Cubic Ho4CoGa12 from first principles

The starting structure is that of Y4FeGa12 (Im-3m), with Y replaced by Ho, and Fe replaced by Co.

Method
VASP relaxed the atoms and the lattice in PBE, with PBE PAW potentials (Co, Ga_d, Ho_3), a 520 eV cutoff, Gaussian smearing of 0.1 eV and 5×5×5 k-points along the computed cell's own vectors. The spins are collinear and spin–orbit coupling is left out, so no moment has an orbital part. An atom's moment is the part within a sphere round it, so the atoms' moments needn't add up to the cell's.

Computing times, on virtual CPUs of a shared server
Method | k-points | Work | Runs | Total CPU time
PBE (VASP) | 5×5×5 | 1 cell of 17 atoms, relaxed | 1 | 26 min
A total includes any relaxation, mostly from another method's geometry, and further runs for band edges, spin states, other properties or references, whose cells and meshes can differ.

The 4f electrons of Ho are frozen in the core, as in Ho³⁺, so no computed moment includes theirs. By Hund's rules the free ion has 10 μB, from spin and orbit together, and a crystal's field can lower that. The PBE formation energy is against the pure elements, each relaxed by the same method, and has no fitted corrections. In a test on known compounds, such values lay typically 0.05 eV per atom from measured enthalpies, and over 0.18 in one case of ten. It doesn't show whether the crystal is stable against other compounds.

Structure
The crystal is cubic (Im-3m). Its 17-atom cell in extended XYZ format, in Å:
17
Lattice="-4.2768 4.2768 4.2768 4.2768 -4.2768 4.2768 4.2768 4.2768 -4.2768" pbc="T T T"
Co 0 0 0
Ga 0 4.277 2.138
Ga 0 2.138 4.277
Ga 2.138 4.277 0
Ga 4.277 2.138 0
Ga 4.277 0 2.138
Ga 2.138 0 4.277
Ga 0 0 6.133
Ga 0 2.421 0
Ga 2.421 0 0
Ga 0 0 2.421
Ga 0 6.133 0
Ga 6.133 0 0
Ho 2.138 2.138 -2.138
Ho 2.138 -2.138 2.138
Ho -2.138 2.138 2.138
Ho 2.138 2.138 2.138

Spin moments in μB, without the 4f electrons of Ho, in the same order of atoms:
PBE: 0.00 0.00 0.00 0.00 0.00 0.00 0.00 0.00 0.00 0.00 0.00 0.00 0.00 0.00 0.00 0.00 0.00

Results
Property | Method and value
Net spin moment of the 17-atom cell, without the 4f electrons of Ho | PBE gives 0.00 μB
Formation energy | PBE gives −0.547 eV/atom
Volume | PBE gives 18.41 Å³ per atom

In PBE the state given has no atom with a moment of 0.1 μB or more, and no gap or one of under 0.1 eV. Its spins started with sizes of 2.5 μB on Co. The crystal was relaxed from a start with parallel spins. No antiparallel start was tried, and one might keep its moments. The relaxation kept the symmetry of the atoms and their starting spins. Any distortions of under 0.02 Å were then averaged out.